Relaxed structures: GaBO3

In GaBO3, every Ga atom was replaced by Al, Ti, V or In. Each began in the structure of GaBO3, and the atoms and the lattice relaxed within its symmetry.

AlBO3 (R-3c), held on the lattice of GaBO3, relaxed in r2SCAN (VASP):
{"group": "R-3c", "cell": {"a": 4.582, "c": 14.213}, "sites": [["Al", "6b", 0, 0, 0], ["B", "6a", 0, 0, 0.25], ["O", "18e", 0, 0.3047, 0.25]]}
